Relaxed structures from a DFT study of As on N's site in AlN (P63mc)

They can include metastable forms, forms that only their symmetry keeps from distorting, and reference structures, such as a clean host or a free molecule. Many lattices were held, and may come from another functional.

A supercell with the defect (36 Al, 1 As and 35 N atoms, charge +2, net moment 2 μB), relaxed in r2SCAN:
72
Lattice="9.3154 0 0 4.6577 8.0673 0 0 0 9.952" pbc="T T T"
Al 6.203 1.798 0.004
Al 4.656 4.488 0.014
Al 9.317 7.172 0.001
As 9.304 1.776 1.671
N 3.158 1.802 1.897
N 6.141 1.808 1.905
N 4.645 4.5 1.906
N 7.731 4.518 1.905
N 10.868 4.501 1.908
N 6.227 7.149 1.897
N 9.314 7.171 1.909
N 12.403 7.174 1.909
Al 4.651 0.895 2.493
Al 3.114 3.59 2.496
Al 6.182 3.598 2.498
Al 4.656 6.28 2.498
Al 7.762 6.286 2.492
Al 10.862 6.285 2.494
Al 1.826 0.766 2.605
Al 7.466 0.789 2.647
Al 9.288 3.912 2.655
N 4.657 0.891 4.386
N 3.106 3.591 4.386
N 6.201 3.591 4.391
N 4.653 6.278 4.387
N 7.767 6.275 4.381
N 10.863 6.276 4.382
N 1.566 0.893 4.455
N 7.737 0.893 4.484
N 9.31 3.603 4.479
Al 3.141 1.82 4.995
Al 6.167 1.823 5.013
Al 9.314 1.789 5.015
Al 4.653 4.488 4.989
Al 7.714 4.503 5.011
Al 10.908 4.501 5.006
Al 6.206 7.132 4.992
Al 12.42 7.133 5.004
Al 9.314 7.172 4.993
N 3.141 1.811 6.864
N 6.184 1.811 6.884
N 4.657 4.485 6.886
N 7.736 4.496 6.881
N 10.894 4.498 6.879
N 6.214 7.134 6.862
N 12.419 7.142 6.878
N 9.318 7.17 6.886
N 9.323 1.79 7.008
Al 1.655 0.84 7.37
Al 7.68 0.85 7.383
Al 9.316 3.681 7.384
Al 4.66 0.892 7.485
Al 3.118 3.591 7.485
Al 6.196 3.595 7.492
Al 4.66 6.264 7.483
Al 7.768 6.277 7.484
Al 10.865 6.277 7.489
Al 9.345 1.778 9.19
N 1.627 0.857 9.256
N 7.726 0.876 9.296
N 9.318 3.63 9.297
N 4.666 0.893 9.371
N 3.103 3.584 9.381
N 6.211 3.587 9.385
N 4.659 6.284 9.38
N 7.77 6.27 9.373
N 10.871 6.274 9.381
Al 3.118 1.79 9.943
Al 7.757 4.484 9.949
Al 10.873 4.483 9.948
Al 6.22 7.168 9.938
Al 12.421 7.17 9.948

A supercell with the defect (96 Al, 1 As and 95 N atoms, charge +2, net moment 2 μB), relaxed in r2SCAN:
192
Lattice="12.4205 0 0 6.2102 10.7565 0 0 0 14.928" pbc="T T T"
Al 4.656 4.482 0.004
Al 7.758 4.484 0.004
Al 6.209 7.165 0.004
As 12.446 1.813 1.706
N 3.139 1.78 1.9
N 6.206 1.802 1.894
N 9.273 1.793 1.901
N 4.645 4.473 1.905
N 7.755 4.477 1.904
N 13.988 4.535 1.897
N 10.814 4.568 1.895
N 6.204 7.161 1.904
N 9.302 7.163 1.892
N 12.419 7.179 1.906
N 15.532 7.162 1.893
N 7.807 9.765 1.897
N 17.052 9.803 1.9
N 10.87 9.857 1.907
N 13.977 9.862 1.907
Al 4.701 0.888 2.5
Al 7.711 0.894 2.5
Al 3.099 3.587 2.507
Al 6.203 3.593 2.494
Al 9.306 3.605 2.506
Al 4.659 6.264 2.493
Al 7.757 6.269 2.491
Al 10.84 6.333 2.501
Al 13.989 6.321 2.5
Al 6.218 8.938 2.506
Al 9.351 8.908 2.501
Al 15.495 8.915 2.5
Al 12.423 8.967 2.498
Al 1.827 0.677 2.615
Al 10.56 0.702 2.637
Al 12.383 3.935 2.602
N 1.576 0.874 4.442
N 4.659 0.897 4.394
N 7.766 0.9 4.394
N 10.849 0.884 4.443
N 3.097 3.582 4.402
N 6.208 3.585 4.39
N 9.318 3.587 4.403
N 12.415 3.618 4.436
N 4.655 6.273 4.39
N 7.764 6.275 4.39
N 10.868 6.281 4.398
N 13.974 6.279 4.395
N 6.212 8.964 4.404
N 9.319 8.962 4.399
N 12.424 8.968 4.392
N 15.529 8.966 4.395
Al 3.127 1.803 5.025
Al 6.21 1.799 4.993
Al 9.29 1.813 5.031
Al 12.427 1.798 4.992
Al 4.66 4.483 4.985
Al 7.754 4.486 4.985
Al 10.843 4.502 5.029
Al 13.991 4.498 5.023
Al 6.209 7.159 4.986
Al 9.31 7.168 4.995
Al 12.421 7.179 4.992
Al 15.53 7.168 4.993
Al 7.765 9.826 5.033
Al 17.082 9.826 5.033
Al 10.873 9.858 4.993
Al 13.971 9.86 4.993
N 3.105 1.792 6.908
N 6.211 1.794 6.882
N 9.316 1.794 6.91
N 12.421 1.794 6.89
N 4.658 4.482 6.878
N 7.76 4.483 6.879
N 10.866 4.484 6.911
N 13.972 4.484 6.907
N 6.209 7.168 6.88
N 9.313 7.17 6.885
N 12.421 7.174 6.883
N 15.527 7.172 6.883
N 7.763 9.858 6.914
N 10.87 9.86 6.883
N 13.974 9.861 6.883
N 17.079 9.86 6.912
Al 1.551 0.898 7.495
Al 4.666 0.892 7.479
Al 7.756 0.893 7.481
Al 10.872 0.899 7.496
Al 3.114 3.592 7.481
Al 6.209 3.588 7.474
Al 9.304 3.594 7.484
Al 12.421 3.586 7.494
Al 4.659 6.273 7.474
Al 7.761 6.274 7.475
Al 10.869 6.287 7.479
Al 13.973 6.286 7.478
Al 6.211 8.95 7.486
Al 9.326 8.959 7.48
Al 12.422 8.966 7.476
Al 15.518 8.96 7.481
N 1.547 0.902 9.41
N 4.665 0.894 9.368
N 7.759 0.895 9.37
N 10.876 0.902 9.411
N 3.114 3.591 9.368
N 6.211 3.587 9.37
N 9.307 3.592 9.371
N 12.421 3.581 9.409
N 4.658 6.276 9.37
N 7.763 6.276 9.37
N 10.87 6.285 9.368
N 13.974 6.285 9.367
N 6.211 8.955 9.372
N 9.324 8.963 9.369
N 12.423 8.967 9.37
N 15.521 8.964 9.37
Al 3.127 1.803 9.94
Al 9.296 1.803 9.943
Al 10.85 4.499 9.938
Al 13.992 4.498 9.938
Al 7.767 9.838 9.94
Al 17.076 9.84 9.943
Al 6.211 1.796 9.959
Al 12.422 1.796 9.99
Al 4.664 4.487 9.961
Al 7.755 4.487 9.962
Al 6.21 7.163 9.962
Al 9.314 7.171 9.957
Al 12.421 7.178 9.957
Al 15.528 7.172 9.958
Al 10.873 9.86 9.958
Al 13.97 9.86 9.96
N 3.136 1.806 11.833
N 9.288 1.806 11.838
N 10.84 4.506 11.83
N 14 4.506 11.83
N 7.768 9.828 11.833
N 17.075 9.832 11.837
N 6.211 1.798 11.856
N 4.661 4.485 11.858
N 7.758 4.485 11.859
N 6.21 7.166 11.859
N 9.31 7.17 11.852
N 12.421 7.175 11.855
N 15.531 7.171 11.855
N 10.87 9.862 11.856
N 13.974 9.862 11.859
N 12.423 1.797 12.002
Al 1.648 0.842 12.349
Al 12.42 3.702 12.346
Al 10.78 0.847 12.352
Al 4.676 0.895 12.44
Al 7.748 0.897 12.441
Al 3.116 3.594 12.437
Al 6.21 3.59 12.445
Al 9.305 3.596 12.438
Al 4.66 6.274 12.445
Al 7.761 6.275 12.445
Al 10.862 6.295 12.437
Al 13.98 6.294 12.438
Al 6.212 8.95 12.439
Al 9.328 8.951 12.438
Al 12.422 8.966 12.444
Al 15.517 8.953 12.441
Al 12.428 1.805 14.166
N 1.605 0.865 14.259
N 4.663 0.896 14.34
N 7.763 0.899 14.342
N 10.827 0.873 14.273
N 3.096 3.582 14.344
N 6.208 3.588 14.345
N 9.321 3.586 14.344
N 12.419 3.658 14.251
N 4.658 6.273 14.345
N 7.763 6.275 14.345
N 10.868 6.287 14.333
N 13.974 6.286 14.337
N 6.212 8.968 14.344
N 9.323 8.961 14.334
N 12.424 8.969 14.345
N 15.525 8.965 14.34
Al 3.118 1.791 14.914
Al 6.21 1.798 14.92
Al 9.305 1.799 14.916
Al 10.857 4.506 14.919
Al 13.977 4.501 14.914
Al 9.313 7.171 14.922
Al 12.42 7.178 14.925
Al 15.529 7.17 14.92
Al 7.773 9.84 14.922
Al 17.077 9.846 14.918
Al 10.871 9.858 14.926
Al 13.973 9.861 14.926

A supercell with the defect (36 Al, 1 As and 35 N atoms, charge +2, net moment 2 μB), relaxed in HSE06 with r2SCAN's correction to the forces for the k-mesh:
72
Lattice="9.3133 0 0 4.6567 8.0656 0 0 0 9.9491" pbc="T T T"
Al 6.201 1.796 0.003
Al 4.657 4.487 0.011
As 9.289 1.747 1.664
N 3.164 1.803 1.894
N 6.125 1.806 1.902
N 4.647 4.503 1.903
N 7.737 4.501 1.903
N 10.867 4.494 1.905
N 6.221 7.158 1.895
N 9.309 7.163 1.906
N 12.4 7.177 1.907
Al 4.649 0.895 2.488
Al 3.121 3.589 2.492
Al 6.179 3.592 2.495
Al 4.654 6.284 2.496
Al 7.757 6.283 2.484
Al 10.864 6.285 2.487
Al 1.841 0.781 2.606
Al 7.452 0.8 2.644
Al 9.299 3.929 2.663
N 4.657 0.889 4.382
N 3.11 3.592 4.383
N 6.201 3.59 4.388
N 4.655 6.279 4.384
N 7.767 6.271 4.374
N 10.862 6.272 4.376
N 1.569 0.895 4.453
N 7.734 0.894 4.484
N 9.312 3.597 4.474
Al 3.142 1.819 4.993
Al 6.162 1.82 5.011
Al 9.31 1.783 5.014
Al 4.653 4.488 4.985
Al 7.711 4.498 5.007
Al 10.91 4.498 5.005
Al 6.206 7.13 4.986
Al 12.416 7.131 4.999
Al 9.312 7.167 4.988
N 3.138 1.808 6.861
N 6.178 1.808 6.88
N 4.654 4.481 6.881
N 7.732 4.49 6.876
N 10.89 4.493 6.875
N 6.211 7.128 6.857
N 12.413 7.135 6.873
N 9.312 7.163 6.882
N 9.317 1.785 7.007
Al 1.658 0.835 7.364
Al 7.673 0.845 7.377
Al 9.314 3.683 7.38
Al 4.658 0.889 7.481
Al 3.119 3.589 7.482
Al 6.194 3.592 7.488
Al 4.658 6.262 7.478
Al 7.766 6.272 7.481
Al 10.863 6.274 7.486
Al 9.342 1.777 9.162
N 1.626 0.86 9.252
N 7.73 0.878 9.291
N 9.32 3.624 9.295
N 4.667 0.892 9.366
N 3.107 3.585 9.376
N 6.213 3.587 9.38
N 4.661 6.285 9.374
N 7.77 6.267 9.371
N 10.871 6.272 9.377
Al 3.118 1.79 9.941
Al 7.758 4.477 9.942
Al 10.872 4.478 9.942
Al 6.218 7.168 9.931
Al 9.315 7.168 9.948
Al 12.419 7.17 9.942

A supercell with the defect (36 Al, 1 As and 35 N atoms, charge +2, net moment 2 μB), relaxed in PBEsol with r2SCAN's correction to the forces for the k-mesh:
72
Lattice="9.3391 0 0 4.6695 8.0879 0 0 0 9.9644" pbc="T T T"
Al 4.67 4.495 0.011
As 9.327 1.783 1.654
N 3.139 1.792 1.91
N 6.203 1.786 1.908
N 4.669 4.482 1.907
N 7.758 4.52 1.898
N 10.916 4.522 1.896
N 12.431 7.134 1.904
N 6.237 7.151 1.905
N 9.335 7.184 1.908
Al 4.672 0.886 2.496
Al 3.121 3.599 2.495
Al 6.219 3.593 2.495
Al 4.669 6.271 2.498
Al 7.786 6.293 2.49
Al 10.889 6.288 2.489
Al 9.343 3.911 2.616
Al 1.814 0.736 2.656
Al 7.531 0.715 2.651
N 4.671 0.895 4.389
N 3.121 3.596 4.389
N 6.224 3.594 4.389
N 4.673 6.286 4.395
N 7.789 6.297 4.384
N 10.892 6.296 4.384
N 1.578 0.888 4.498
N 7.767 0.884 4.495
N 9.341 3.609 4.462
Al 3.152 1.823 5.013
Al 6.189 1.821 5.01
Al 9.338 1.795 5.02
Al 4.67 4.49 4.992
Al 7.738 4.512 4.994
Al 10.94 4.512 4.995
Al 6.222 7.141 5.015
Al 12.456 7.137 5.014
Al 9.339 7.188 4.997
N 3.138 1.814 6.891
N 6.193 1.813 6.888
N 4.666 4.492 6.893
N 7.742 4.518 6.866
N 10.928 4.517 6.867
N 6.22 7.158 6.892
N 9.335 7.191 6.894
N 12.451 7.155 6.889
N 9.334 1.809 7.012
Al 1.635 0.856 7.385
Al 7.699 0.852 7.382
Al 9.337 3.72 7.366
Al 4.668 0.896 7.499
Al 3.123 3.606 7.493
Al 6.214 3.605 7.492
Al 4.669 6.276 7.499
Al 7.785 6.298 7.494
Al 10.891 6.297 7.493
Al 9.334 1.847 9.196
N 1.593 0.889 9.309
N 7.745 0.883 9.301
N 9.34 3.697 9.254
N 4.67 0.906 9.392
N 3.11 3.601 9.393
N 6.234 3.598 9.392
N 4.672 6.298 9.396
N 7.782 6.306 9.386
N 10.899 6.306 9.384
Al 7.782 4.507 9.947
Al 10.894 4.507 9.948
Al 3.115 1.806 9.961
Al 6.224 1.802 9.959
Al 6.223 7.192 9.961
Al 9.339 7.194 9.962
Al 12.453 7.189 9.961
